Relaxed structures: GeSnO4

In GeSnO4, one Ge atom in 4 was replaced by Al, In or Bi. All runs used one cell of 24 atoms, in which the atoms and the lattice relaxed.

Al substituting for Ge in GeSnO4 (Cmmm), 1 in 4, relaxed in PBEsol (Quantum ESPRESSO):
{"group": "Immm", "cell": {"a": 6.466, "b": 6.552, "c": 12.231}, "sites": [["Al", "2d", 0, 0.5, 0], ["Ge", "2b", 0, 0.5, 0.5], ["Ge", "4j", 0, 0.5, 0.248], ["O", "4e", 0.2083, 0, 0], ["O", "4f", 0.2107, 0, 0.5], ["O", "8l", 0, 0.3162, 0.1267], ["O", "8l", 0, 0.318, 0.3751], ["O", "8m", 0.2088, 0, 0.2511], ["Sn", "4i", 0, 0, 0.1259], ["Sn", "4i", 0, 0, 0.3769]]}

In substituting for Ge in GeSnO4 (Cmmm), 1 in 4, relaxed in PBEsol (Quantum ESPRESSO):
{"group": "Immm", "cell": {"a": 6.598, "b": 6.621, "c": 12.429}, "sites": [["Ge", "2b", 0, 0.5, 0.5], ["Ge", "4j", 0, 0.5, 0.2553], ["In", "2d", 0, 0.5, 0], ["O", "4e", 0.2033, 0, 0], ["O", "4f", 0.1921, 0, 0.5], ["O", "8l", 0, 0.3089, 0.1427], ["O", "8l", 0, 0.3194, 0.3777], ["O", "8m", 0.2086, 0, 0.2506], ["Sn", "4i", 0, 0, 0.1273], ["Sn", "4i", 0, 0, 0.3744]]}

Bi substituting for Ge in GeSnO4 (Cmmm), 1 in 4, relaxed in PBEsol (Quantum ESPRESSO):
{"group": "Immm", "cell": {"a": 6.636, "b": 6.651, "c": 12.538}, "sites": [["Bi", "2d", 0, 0.5, 0], ["Ge", "2b", 0, 0.5, 0.5], ["Ge", "4j", 0, 0.5, 0.2585], ["O", "4e", 0.2018, 0, 0], ["O", "4f", 0.1839, 0, 0.5], ["O", "8l", 0, 0.3086, 0.144], ["O", "8l", 0, 0.3189, 0.3785], ["O", "8m", 0.2085, 0, 0.2493], ["Sn", "4i", 0, 0, 0.1272], ["Sn", "4i", 0, 0, 0.3703]]}
